Relaxed structures: TaRuP

In TaRuP, one Ru atom in 8 was replaced by Cr, Fe or Ir. All runs used one cell of 24 atoms, in which the atoms and the lattice relaxed.

TaRuP (Pnma), relaxed in HSE06:
{"group": "Pnma", "cell": {"a": 6.283, "b": 3.703, "c": 7.115}, "sites": [["P", "4c", 0.2313, 0.75, 0.3764], ["Ru", "4c", 0.1444, 0.25, 0.564], ["Ta", "4c", 0.0233, 0.25, 0.1727]]}

Cr substituting for Ru in TaRuP (Pnma), 1 in 8, relaxed in r2SCAN:
24
Lattice="-6.2756 3.7097 -0.0072 6.2756 3.7097 0.0072 -0.0082 -3.7097 -7.1509" pbc="T T T"
Cr -2.224 0.927 -6.721
Ru 4.047 0.927 -6.694
P -4.608 0.927 -6.274
P 1.716 0.927 -6.232
Ta -0.195 -0.86 -5.927
Ta -0.195 2.715 -5.927
Ta -3.269 2.696 -4.832
Ta 3.006 2.868 -4.825
P -1.44 0.927 -4.485
P 4.818 0.927 -4.479
Ru 0.949 0.927 -3.995
Ru 0.895 4.637 -4.046
Ru -0.926 -0.924 -3.12
Ru -0.926 2.779 -3.12
P -4.82 2.778 -2.694
P 1.455 2.787 -2.687
Ta -2.997 0.927 -2.347
Ta 3.319 0.927 -2.327
Ta 0.134 0.927 -1.214
Ta 0.142 4.637 -1.242
P -1.704 2.809 -0.872
P 4.572 2.756 -0.864
Ru -4.061 2.79 -0.447
Ru 2.214 2.775 -0.44

Cr substituting for Ru in TaRuP (Pnma), 1 in 8, relaxed in PBEsol:
24
Lattice="-6.2388 3.6998 -0.0046 6.2388 3.6998 0.0046 -0.0052 -3.6998 -7.1283" pbc="T T T"
Cr -2.208 0.925 -6.703
Ru 4.029 0.925 -6.681
P -4.58 0.925 -6.25
P 1.705 0.925 -6.216
Ta -0.192 -0.859 -5.905
Ta -0.192 2.709 -5.905
Ta -3.253 2.697 -4.815
Ta 2.985 2.853 -4.811
P -1.437 0.925 -4.473
P 4.788 0.925 -4.466
Ru 0.942 0.925 -3.983
Ru 0.894 4.625 -4.028
Ru -0.918 -0.922 -3.115
Ru -0.918 2.771 -3.115
P -4.789 2.77 -2.681
P 1.45 2.779 -2.677
Ta -2.975 0.925 -2.332
Ta 3.298 0.925 -2.322
Ta 0.136 0.925 -1.216
Ta 0.142 4.625 -1.239
P 4.55 2.748 -0.866
P -1.689 2.802 -0.87
Ru -4.036 2.784 -0.438
Ru 2.203 2.766 -0.433

Fe substituting for Ru in TaRuP (Pnma), 1 in 8, relaxed in r2SCAN:
24
Lattice="-6.275 3.6953 -0.0066 6.275 3.6953 0.0066 -0.0075 -3.6953 -7.1319" pbc="T T T"
Fe -2.256 0.924 -6.686
Ru 4.05 0.924 -6.679
P -4.567 0.924 -6.248
P 1.686 0.924 -6.244
Ta -0.174 -0.899 -5.904
Ta -0.174 2.746 -5.904
Ta -3.283 2.746 -4.815
Ta 2.992 2.797 -4.809
P -1.475 0.924 -4.527
P 4.818 0.924 -4.449
Ru 0.915 0.924 -4.017
Ru 0.906 4.619 -4.021
Ru -0.92 -0.916 -3.103
Ru -0.92 2.764 -3.103
P -4.818 2.769 -2.684
P 1.457 2.774 -2.677
Ta -2.967 0.924 -2.351
Ta 3.291 0.924 -2.331
Ta 0.144 0.924 -1.222
Ta 0.13 4.619 -1.213
P -1.701 2.827 -0.853
P 4.574 2.716 -0.846
Ru -4.037 2.787 -0.451
Ru 2.238 2.756 -0.444

Fe substituting for Ru in TaRuP (Pnma), 1 in 8, relaxed in PBEsol:
24
Lattice="-6.2401 3.6853 -0.0057 6.2401 3.6853 0.0057 -0.0064 -3.6853 -7.1101" pbc="T T T"
Fe -2.239 0.921 -6.669
Ru 4.029 0.921 -6.665
P -4.544 0.921 -6.227
P 1.674 0.921 -6.227
Ta -0.173 -0.896 -5.882
Ta -0.173 2.739 -5.882
Ta -3.267 2.743 -4.802
Ta 2.973 2.785 -4.796
P -1.471 0.921 -4.51
P 4.788 0.921 -4.437
Ru 0.908 0.921 -4.001
Ru 0.9 4.607 -4.006
Ru -0.913 -0.913 -3.098
Ru -0.913 2.756 -3.098
P -4.788 2.762 -2.675
P 1.452 2.766 -2.669
Ta -2.95 0.921 -2.339
Ta 3.273 0.921 -2.321
Ta 0.145 0.921 -1.222
Ta 0.135 4.607 -1.215
P -1.686 2.82 -0.85
P 4.554 2.708 -0.845
Ru 2.226 2.748 -0.439
Ru -4.014 2.78 -0.445

Fe substituting for Ru in TaRuP (Pnma), 1 in 8, relaxed in HSE06:
24
Lattice="-6.2579 3.6877 -0.0077 6.2579 3.6877 0.0077 -0.0088 -3.6877 -7.0861" pbc="T T T"
Fe -2.268 0.922 -6.636
Ru 4.029 0.922 -6.63
P -4.55 0.922 -6.219
P 1.68 0.922 -6.214
Ta -0.163 -0.91 -5.859
Ta -0.163 2.754 -5.859
Ta -3.265 2.736 -4.792
Ta 2.993 2.795 -4.784
P -1.464 0.922 -4.492
P 4.805 0.922 -4.409
Ru 0.902 0.922 -3.999
Ru 0.9 4.61 -3.993
Ru -0.911 -0.916 -3.08
Ru -0.911 2.76 -3.08
P -4.808 2.765 -2.677
P 1.45 2.767 -2.669
Ta -2.966 0.922 -2.331
Ta 3.274 0.922 -2.308
Ta 0.136 0.922 -1.223
Ta 0.119 4.61 -1.213
P 4.558 2.71 -0.83
P -1.699 2.822 -0.838
Ru -4.021 2.78 -0.453
Ru 2.237 2.751 -0.446

Ir substituting for Ru in TaRuP (Pnma), 1 in 8, relaxed in r2SCAN:
24
Lattice="-6.306 3.7092 0.0049 6.306 3.7092 -0.0049 0.0056 -3.7092 -7.1733" pbc="T T T"
Ir -2.223 0.927 -6.679
Ru 4.075 0.927 -6.721
P -4.648 0.927 -6.272
P 1.69 0.927 -6.287
Ta -0.147 -0.925 -5.947
Ta -0.147 2.78 -5.947
Ta -3.314 2.808 -4.805
Ta 2.992 2.756 -4.81
P 4.844 0.927 -4.493
P -1.468 0.927 -4.442
Ru 0.911 0.927 -4.053
Ru 0.916 4.637 -4.056
Ru -0.909 -0.933 -3.129
Ru -0.909 2.788 -3.129
P -4.837 2.782 -2.686
P 1.469 2.782 -2.691
Ta -3.006 0.927 -2.362
Ta 3.31 0.927 -2.371
Ta 0.165 0.927 -1.239
Ta 0.156 4.637 -1.221
P -1.678 2.764 -0.912
P 4.628 2.8 -0.917
Ru -4.054 2.791 -0.455
Ru 2.252 2.773 -0.459

Ir substituting for Ru in TaRuP (Pnma), 1 in 8, relaxed in PBEsol:
24
Lattice="-6.2703 3.7015 0.0048 6.2703 3.7015 -0.0048 0.0055 -3.7015 -7.1494" pbc="T T T"
Ir -2.212 0.925 -6.666
Ru 4.052 0.925 -6.703
P -4.627 0.925 -6.253
P 1.677 0.925 -6.266
Ta -0.149 -0.921 -5.922
Ta -0.149 2.772 -5.922
Ta -3.296 2.799 -4.795
Ta 2.975 2.753 -4.8
P 4.812 0.925 -4.476
P -1.463 0.925 -4.426
Ru 0.907 0.925 -4.033
Ru 0.911 4.627 -4.036
Ru -0.904 -0.931 -3.124
Ru -0.904 2.782 -3.124
P -4.806 2.776 -2.678
P 1.464 2.776 -2.683
Ta 3.294 0.925 -2.356
Ta -2.987 0.925 -2.348
Ta 0.166 0.925 -1.24
Ta 0.157 4.627 -1.223
P -1.664 2.757 -0.908
P 4.606 2.795 -0.913
Ru 2.238 2.768 -0.452
Ru -4.033 2.784 -0.448

Ir substituting for Ru in TaRuP (Pnma), 1 in 8, relaxed in HSE06:
24
Lattice="-6.2922 3.6981 0.0057 6.2922 3.6981 -0.0057 0.0065 -3.6981 -7.1332" pbc="T T T"
Ru 4.063 0.925 -6.679
Ir -2.221 0.925 -6.641
P 1.694 0.925 -6.256
P -4.636 0.925 -6.242
Ta -0.142 -0.919 -5.91
Ta -0.142 2.768 -5.91
Ta 2.993 2.749 -4.787
Ta -3.299 2.798 -4.781
P 4.839 0.925 -4.462
P -1.458 0.925 -4.409
Ru 0.905 0.925 -4.032
Ru 0.909 4.623 -4.037
Ru -0.903 -0.93 -3.108
Ru -0.903 2.779 -3.108
P -4.832 2.773 -2.677
P 1.461 2.774 -2.683
Ta 3.297 0.925 -2.355
Ta -3.005 0.925 -2.343
Ta 0.16 0.925 -1.234
Ta 0.152 4.623 -1.218
P -1.678 2.754 -0.902
P 4.614 2.794 -0.908
Ru -4.04 2.783 -0.455
Ru 2.253 2.764 -0.461
